Relaxed structures: CaLa2As2

Films of CaLa2As2 with (100) faces were cut to different thicknesses. Each has the bulk's composition, and bare surfaces. Indices refer to the conventional cell of the ordered crystal (P4/mbm). The in-plane lattice was held at the bulk's, and all atoms relaxed.

CaLa2As2 (P4/mbm), relaxed in PBEsol:
{"group": "P4/mbm", "cell": {"a": 8.031, "c": 4.14}, "sites": [["As", "4g", 0.1553, 0.3447, 0], ["Ca", "2a", 0, 0, 0], ["La", "4h", 0.1502, 0.6502, 0.5]]}

CaLa2As2 (P4/mbm), relaxed in r2SCAN+D3(BJ):
{"group": "P4/mbm", "cell": {"a": 8.091, "c": 4.188}, "sites": [["As", "4g", 0.1563, 0.3437, 0], ["Ca", "2a", 0, 0, 0], ["La", "4h", 0.1513, 0.6513, 0.5]]}

The (100) surface of CaLa2As2 (P4/mbm), 4.0 Å film, relaxed in r2SCAN:
5
Lattice="8.1464 0 0 0 4.2117 0 0 0 15.4937" pbc="T T F"
La 7.458 2.106 6.448
As 1.429 0 6.813
Ca 4.073 0 7.747
As 6.717 0 8.681
La 0.689 2.106 9.046

The (100) surface of CaLa2As2 (P4/mbm), 4.0 Å film, relaxed in PBEsol:
5
Lattice="8.0308 0 0 0 4.1405 0 0 0 15.4937" pbc="T T F"
La 7.298 2.07 6.504
As 1.393 0 6.796
Ca 4.015 0 7.747
As 6.638 0 8.698
La 0.732 2.07 8.989

The (100) surface of CaLa2As2 (P4/mbm), 4.0 Å film, relaxed in r2SCAN+D3(BJ):
5
Lattice="8.0905 0 0 0 4.1878 0 0 0 15.4937" pbc="T T F"
La 7.39 2.094 6.453
As 1.416 0 6.786
Ca 4.045 0 7.747
As 6.674 0 8.708
La 0.701 2.094 9.041

The (100) surface of CaLa2As2 (P4/mbm), 8.0 Å film, relaxed in r2SCAN:
10
Lattice="8.1464 0 0 0 4.2117 0 0 0 19.5092" pbc="T T F"
As 1.176 0 6.592
La 7.306 2.106 6.566
Ca 3.905 0 7.463
As 6.79 0 8.919
La 1.189 2.106 9.161
La 5.262 2.106 10.348
As 2.717 0 10.591
Ca 7.978 0 12.046
As 5.249 0 12.917
La 3.233 2.106 12.943

The (100) surface of CaLa2As2 (P4/mbm), 8.0 Å film, relaxed in PBEsol:
10
Lattice="8.0308 0 0 0 4.1405 0 0 0 19.5092" pbc="T T F"
As 1.172 0 6.647
La 7.175 2.07 6.612
Ca 3.87 0 7.556
As 6.713 0 8.934
La 1.147 2.07 9.14
La 5.163 2.07 10.369
As 2.698 0 10.576
Ca 7.886 0 11.953
As 5.187 0 12.862
La 3.159 2.07 12.897

The (100) surface of CaLa2As2 (P4/mbm), 8.0 Å film, relaxed in r2SCAN+D3(BJ):
10
Lattice="8.0905 0 0 0 4.1878 0 0 0 19.5092" pbc="T T F"
As 1.175 0 6.588
La 7.245 2.094 6.562
Ca 3.888 0 7.481
As 6.745 0 8.922
La 1.173 2.094 9.149
La 5.218 2.094 10.36
As 2.7 0 10.588
Ca 7.934 0 12.028
As 5.22 0 12.922
La 3.199 2.094 12.947

The (100) surface of CaLa2As2 (P4/mbm), 12.0 Å film, relaxed in r2SCAN:
15
Lattice="8.1464 0 0 0 4.2117 0 0 0 23.5247" pbc="T T F"
As 1.204 0 6.546
La 7.308 2.106 6.584
Ca 3.957 0 7.457
As 6.809 0 8.93
La 1.247 2.106 9.055
As 2.83 0 10.489
La 5.279 2.106 10.465
Ca 0 0 11.762
As 5.316 0 13.036
La 2.867 2.106 13.06
La 6.899 2.106 14.47
As 1.338 0 14.595
Ca 4.19 0 16.068
La 0.839 2.106 16.94
As 6.943 0 16.979

The (100) surface of CaLa2As2 (P4/mbm), 12.0 Å film, relaxed in PBEsol:
15
Lattice="8.0308 0 0 0 4.1405 0 0 0 23.5247" pbc="T T F"
As 1.196 0 6.625
La 7.18 2.07 6.652
Ca 3.914 0 7.565
As 6.72 0 8.958
La 1.205 2.07 9.081
As 2.797 0 10.521
La 5.194 2.07 10.506
Ca 0 0 11.762
As 5.233 0 13.004
La 2.836 2.07 13.018
La 6.826 2.07 14.443
As 1.311 0 14.567
Ca 4.117 0 15.96
As 6.835 0 16.899
La 0.851 2.07 16.873

The (100) surface of CaLa2As2 (P4/mbm), 12.0 Å film, relaxed in r2SCAN+D3(BJ):
15
Lattice="8.0905 0 0 0 4.1878 0 0 0 23.5247" pbc="T T F"
As 1.202 0 6.555
La 7.248 2.094 6.592
Ca 3.937 0 7.487
As 6.765 0 8.942
La 1.23 2.094 9.061
As 2.81 0 10.497
La 5.242 2.094 10.48
Ca 0 0 11.762
As 5.281 0 13.028
La 2.849 2.094 13.045
La 6.861 2.094 14.464
As 1.326 0 14.583
Ca 4.154 0 16.038
La 0.842 2.094 16.933
As 6.889 0 16.97
